Ga4NAs2Sb (R3m)

This crystal was built from In4NAs2Sb (R3m; itself made from InAs by substitution) by replacing In by Ga.

How was it computed?
We optimised the atoms and lattice with plane-wave r2SCAN in VASP, keeping the symmetry. For comparison we relaxed it with PBEsol (VASP) and the machine-learned potential MACE-MPA-0.

Computing times, on virtual CPUs of a shared Intel Xeon server
Method | k-points | One run
r2SCAN (VASP) | 9×9×9 | 2.8 min on 6 CPUs
PBEsol (VASP) | 9×9×9 | 3.3 min on 2 CPUs
MS-PBEl (VASP) | 9×9×9 | 3.9 min on 4 CPUs
HSE06 (VASP) | 8×8×8 | 93 min on 16 CPUs
MACE-MPA-0 | n/a | under 1 s on 1 CPU
One run is the wall time to compute the 8-atom cell from scratch, at fixed geometry with those k-points, plus any analysis of its bands, orbitals and charges, which differs between methods. HSE06 (VASP) takes its exact exchange from every second k-point along each axis.

A machine-learned potential finds that this structure, once disturbed, distorts and gains at least 71 meV per atom. The density of states is a broadened average over interpolated bands, and can be 20% or more from the value at the Fermi level itself.

Where are the atoms?
data_Ga4NAs2Sb
_symmetry_space_group_name_H-M 'R3m'
_symmetry_Int_Tables_number 160
_cell_length_a 3.906
_cell_length_b 3.906
_cell_length_c 38.635
_cell_angle_alpha 90
_cell_angle_beta 90
_cell_angle_gamma 120
loop_
_atom_site_label
_atom_site_fract_x
_atom_site_fract_y
_atom_site_fract_z
N1 0 0 0.2488
As1 0 0 0.9915
As2 0 0 0.5084
Ga1 0 0 0.6801
Ga2 0 0 0.4462
Ga3 0 0 0.1986
Ga4 0 0 0.9275
Sb1 0 0 0.7488

What does the calculation predict?
Property | Method and value
Formation energy (eV/atom) | r2SCAN gives −0.136, PBEsol gives −0.051, MACE-MPA-0 gives −0.081
Volume per atom (Å³) | r2SCAN gives 21.27, PBEsol gives 21.12, MACE-MPA-0 gives 22.01
Density of states at E_F (states/eV per atom) | r2SCAN gives 0.09, PBEsol gives 0.09

It has no band gap in r2SCAN. It has none in HSE06 either.

What is known of its stability?
At 0 K, MACE-MPA-0 finds it unstable against strain.